Relaxed structures: AlCu

One point defect at a time was put into AlCu: Al vacancy; Cu vacancy. The perfect cell has 32 atoms. Its lattice was held, and the atoms relaxed.

A neutral Al vacancy in AlCu (R-3m), 32-atom cell, relaxed in PBEsol (VASP):
{"group": "R-3m", "cell": {"a": 10.997, "c": 12.213}, "sites": [["Al", "9e", 0, 0.5, 0], ["Al", "18f", 0, 0.2446, 0], ["Al", "18h", 0.0833, 0.1667, 0.666], ["Cu", "3b", 0, 0, 0.5], ["Cu", "9d", 0, 0.5, 0.5], ["Cu", "18g", 0, 0.2507, 0.5], ["Cu", "18h", 0.0835, 0.167, 0.1685]]}

A neutral Cu vacancy in AlCu (R-3m), 32-atom cell, relaxed in PBEsol (VASP):
{"group": "R-3m", "cell": {"a": 10.997, "c": 12.213}, "sites": [["Al", "3b", 0, 0, 0.5], ["Al", "9d", 0, 0.5, 0.5], ["Al", "18g", 0, 0.2489, 0.5], ["Al", "18h", 0.0835, 0.167, 0.1629], ["Cu", "9e", 0, 0.5, 0], ["Cu", "18f", 0, 0.2546, 0], ["Cu", "18h", 0.0828, 0.1656, 0.6673]]}
